Relaxed structures: AuCu8

The outermost plane of Cu on both faces of a (101) film of AuCu8 was replaced by Mn, Pd or Ag. The film has 27 atoms in its cell. They relaxed, at the in-plane lattice that an earlier step gave it.

A (101) film of AuCu8, about 10 Å thick ({311} on the underlying cubic axes), relaxed in PBEsol:
27
Lattice="5.7468 0.0002 0 -0.5738 5.7181 0 0 0 21.799" pbc="T T F"
Cu 0.56 1.282 6.677
Cu 2.387 3.04 6.678
Cu 3.954 5.033 6.677
Au 0.604 4.652 7.44
Cu 2.901 0.883 7.636
Cu 4.585 2.743 7.636
Cu 5.149 0.541 8.739
Cu 1.132 2.395 8.722
Cu 2.903 4.353 8.722
Cu 1.708 0.223 9.806
Cu 3.476 2.054 9.8
Cu 5.121 3.997 9.806
Cu -0.03 1.704 10.9
Au 1.722 3.641 10.9
Cu 3.474 5.578 10.9
Cu 2.31 1.341 11.993
Cu 4.069 3.286 11.993
Cu -0.032 5.228 11.999
Cu 4.615 1.024 13.06
Cu 0.541 2.93 13.077
Cu 2.312 4.887 13.077
Cu 1.116 0.682 14.163
Cu 4.606 4.539 14.163
Au 2.84 2.63 14.359
Cu 3.458 0.283 15.122
Cu 5.237 2.249 15.122
Cu 1.057 4.243 15.121

A (101) film of AuCu8, about 10 Å thick ({311} on the underlying cubic axes), relaxed in r2SCAN:
27
Lattice="5.7468 0.0002 0 -0.5738 5.7181 0 0 0 21.799" pbc="T T F"
Cu 0.543 1.301 6.639
Cu 2.38 3.046 6.635
Cu 3.933 5.048 6.639
Au 0.595 4.661 7.387
Cu 2.89 0.895 7.612
Cu 4.571 2.753 7.612
Cu 5.143 0.547 8.718
Cu 1.124 2.404 8.699
Cu 2.894 4.36 8.699
Cu 1.702 0.229 9.796
Cu 3.475 2.056 9.789
Cu 5.115 4.002 9.796
Cu -0.032 1.702 10.9
Au 1.722 3.641 10.9
Cu 3.476 5.58 10.9
Cu 2.316 1.335 12.003
Cu 4.076 3.281 12.003
Cu -0.031 5.227 12.01
Cu 4.622 1.018 13.082
Cu 0.55 2.923 13.1
Cu 2.32 4.879 13.1
Cu 1.128 0.669 14.187
Cu 4.62 4.53 14.187
Au 2.849 2.622 14.413
Cu 3.475 0.263 15.16
Cu 5.258 2.234 15.16
Cu 1.064 4.237 15.164

A (101) film of AuCu8, about 10 Å thick ({311} on the underlying cubic axes), with Mn for the outermost Cu, spin-polarized, relaxed in PBEsol:
27
Lattice="5.7468 0.0002 0 -0.5738 5.7181 0 0 0 21.4456" pbc="T T F"
Mn 2.442 2.99 6.302
Mn 0.535 1.282 6.39
Mn 3.951 5.058 6.39
Au 0.651 4.61 7.173
Cu 2.907 0.877 7.48
Cu 4.591 2.739 7.48
Cu 1.158 2.388 8.536
Cu 2.912 4.328 8.536
Cu 5.166 0.526 8.572
Cu 1.707 0.213 9.617
Cu 3.482 2.049 9.644
Cu 5.132 3.998 9.617
Cu -0.025 1.71 10.723
Au 1.722 3.641 10.723
Cu 3.469 5.573 10.723
Cu 2.31 1.352 11.829
Cu 4.059 3.285 11.829
Cu -0.038 5.233 11.802
Cu 4.599 1.039 12.874
Cu 0.532 2.955 12.91
Cu 2.286 4.894 12.91
Cu 1.111 0.687 13.966
Cu 4.6 4.544 13.966
Au 2.793 2.673 14.272
Mn 3.482 0.282 15.056
Mn 5.24 2.225 15.056
Mn 1.002 4.293 15.144

A (101) film of AuCu8, about 10 Å thick ({311} on the underlying cubic axes), with Mn for the outermost Cu, spin-polarized, relaxed in r2SCAN:
27
Lattice="5.7468 0.0002 0 -0.5738 5.7181 0 0 0 21.4456" pbc="T T F"
Mn 2.484 2.952 6.141
Mn 0.513 1.306 6.312
Mn 3.925 5.078 6.312
Au 0.666 4.597 7.084
Cu 2.887 0.892 7.476
Cu 4.574 2.757 7.476
Cu 1.154 2.399 8.513
Cu 2.901 4.331 8.513
Cu 5.161 0.531 8.55
Cu 1.696 0.217 9.604
Cu 3.481 2.05 9.64
Cu 5.127 4.009 9.604
Cu -0.025 1.71 10.723
Au 1.722 3.641 10.723
Cu 3.469 5.573 10.723
Cu 2.321 1.347 11.841
Cu 4.064 3.274 11.841
Cu -0.037 5.232 11.806
Cu 4.604 1.034 12.895
Cu 0.543 2.952 12.933
Cu 2.29 4.883 12.933
Cu 1.131 0.673 13.969
Cu 4.617 4.526 13.969
Au 2.778 2.686 14.361
Mn 3.505 0.258 15.133
Mn 5.266 2.205 15.133
Mn 0.96 4.331 15.305

A (101) film of AuCu8, about 10 Å thick ({311} on the underlying cubic axes), with Pd for the outermost Cu, relaxed in PBEsol:
27
Lattice="5.7468 0.0002 0 -0.5738 5.7181 0 0 0 21.4456" pbc="T T F"
Pd 0.493 1.32 6.324
Pd 2.428 3.002 6.274
Pd 3.908 5.096 6.324
Au 0.604 4.653 7.314
Cu 2.881 0.891 7.51
Cu 4.574 2.763 7.51
Cu 1.145 2.397 8.522
Cu 2.903 4.339 8.522
Cu 5.158 0.533 8.56
Cu 1.705 0.226 9.638
Cu 3.476 2.055 9.641
Cu 5.119 4 9.638
Cu -0.029 1.706 10.723
Au 1.722 3.641 10.723
Cu 3.473 5.576 10.723
Cu 2.313 1.339 11.807
Cu 4.072 3.283 11.807
Cu -0.032 5.228 11.804
Cu 4.606 1.032 12.886
Cu 0.541 2.943 12.924
Cu 2.299 4.886 12.924
Cu 1.137 0.673 13.935
Cu 4.617 4.52 13.935
Au 2.84 2.63 14.132
Pd 3.525 0.244 15.122
Pd 5.282 2.187 15.122
Pd 1.016 4.28 15.172

A (101) film of AuCu8, about 10 Å thick ({311} on the underlying cubic axes), with Pd for the outermost Cu, relaxed in r2SCAN:
27
Lattice="5.7468 0.0002 0 -0.5738 5.7181 0 0 0 21.4456" pbc="T T F"
Pd 2.439 2.992 6.206
Pd 0.466 1.347 6.273
Pd 3.879 5.12 6.273
Au 0.599 4.658 7.258
Cu 2.869 0.904 7.5
Cu 4.56 2.774 7.5
Cu 5.155 0.536 8.536
Cu 1.139 2.406 8.494
Cu 2.893 4.345 8.494
Cu 1.698 0.231 9.628
Cu 3.475 2.056 9.634
Cu 5.113 4.006 9.628
Cu -0.031 1.704 10.723
Au 1.722 3.641 10.723
Cu 3.475 5.579 10.723
Cu 2.32 1.334 11.817
Cu 4.078 3.277 11.817
Cu -0.031 5.227 11.812
Cu 4.61 1.029 12.91
Cu 0.551 2.937 12.951
Cu 2.305 4.877 12.951
Cu 1.149 0.661 13.946
Cu 4.63 4.509 13.946
Au 2.845 2.625 14.188
Pd 3.552 0.218 15.173
Pd 5.311 2.162 15.173
Pd 1.005 4.29 15.24

A (101) film of AuCu8, about 10 Å thick ({311} on the underlying cubic axes), with Ag for the outermost Cu, relaxed in PBEsol:
27
Lattice="5.7468 0.0002 0 -0.5738 5.7181 0 0 0 21.4456" pbc="T T F"
Ag 3.532 2.004 5.405
Ag 0.605 1.463 6.179
Ag 3.778 4.97 6.179
Au 0.641 4.619 7.235
Cu 2.855 0.904 7.564
Cu 4.559 2.788 7.564
Cu 5.17 0.522 8.515
Cu 1.143 2.414 8.537
Cu 2.885 4.34 8.537
Cu 1.692 0.224 9.623
Cu 5.119 4.012 9.623
Cu 3.477 2.053 9.659
Cu -0.032 1.702 10.723
Au 1.722 3.641 10.723
Cu 3.476 5.581 10.723
Cu 2.325 1.34 11.822
Cu 4.072 3.271 11.822
Cu -0.033 5.229 11.787
Cu 4.594 1.043 12.93
Cu 0.559 2.942 12.909
Cu 2.301 4.869 12.909
Cu 1.163 0.66 13.882
Cu 4.632 4.495 13.882
Au 2.803 2.663 14.211
Ag 3.413 0.102 15.266
Ag 5.413 2.312 15.266
Ag -0.088 5.279 16.041

A (101) film of AuCu8, about 10 Å thick ({311} on the underlying cubic axes), with Ag for the outermost Cu, relaxed in r2SCAN:
27
Lattice="5.7468 0.0002 0 -0.5738 5.7181 0 0 0 21.4456" pbc="T T F"
Ag 3.513 2.021 5.342
Ag 0.604 1.496 6.113
Ag 3.745 4.968 6.113
Au 0.638 4.622 7.177
Cu 2.847 0.917 7.533
Cu 4.545 2.794 7.533
Cu 5.165 0.526 8.494
Cu 1.129 2.419 8.517
Cu 2.879 4.353 8.517
Cu 1.687 0.231 9.611
Cu 3.476 2.055 9.643
Cu 5.112 4.017 9.611
Cu -0.035 1.699 10.723
Au 1.722 3.641 10.723
Cu 3.479 5.583 10.723
Cu 2.331 1.334 11.834
Cu 4.079 3.266 11.834
Cu -0.032 5.228 11.802
Cu 0.565 2.93 12.929
Cu 2.315 4.863 12.929
Cu 4.599 1.038 12.951
Cu 1.171 0.648 13.912
Cu 4.645 4.489 13.912
Au 2.806 2.661 14.269
Ag 3.414 0.068 15.332
Ag 5.446 2.315 15.332
Ag -0.069 5.261 16.103
